Relaxed structures: Cd2Zn3Te5

The amount of I in Cd2Zn3Te5 was varied, by putting it in place of one Te atom (site 2 of 3) in cells of 20 and 10 atoms. In each cell the atoms and the lattice relaxed.

I substituting for Te (site 2 of 3) in Cd2Zn3Te5 (I-4m2), 10% I, relaxed in PBEsol (VASP):
20
Lattice="-4.4511 4.4168 0 -4.4518 -4.4176 0 2.2259 2.2088 15.8594" pbc="T T T"
Zn -6.667 2.205 0.068
Zn -2.236 2.211 0.068
Te -4.452 -2.209 1.497
Te -4.451 2.208 1.515
Cd -4.444 -0.008 3.229
Cd -0.007 0.007 3.229
Te -6.677 -0.001 4.928
Te -2.226 0 4.946
Zn -6.675 2.198 6.384
Zn -2.227 2.218 6.384
Te -4.452 -2.209 7.868
Te -4.451 2.208 7.871
Zn -4.327 -0.001 9.294
Zn -0.124 0.001 9.294
Te -2.226 0 10.891
I -2.225 4.417 10.869
Cd -2.228 -2.09 12.764
Cd -2.223 2.09 12.764
Te -4.451 2.208 14.432
Te 0 2.209 14.437

I substituting for Te (site 2 of 3) in Cd2Zn3Te5 (I-4m2), 20% I, spin-polarized, relaxed in PBEsol (VASP):
10
Lattice="0 -4.3848 0 -4.4315 0 0 2.2158 -2.1924 -16.5474" pbc="T T T"
Zn 0 -4.385 -16.341
Te -2.216 -4.385 -14.875
Cd -2.216 -2.192 -13.153
Te 0 -2.192 -11.419
Zn 0 -4.385 -9.967
Te -2.216 -4.385 -8.467
Zn -2.216 -2.192 -7.037
I 0 -2.192 -5.413
Cd 0 -4.385 -3.055
Te -2.216 -4.385 -1.285
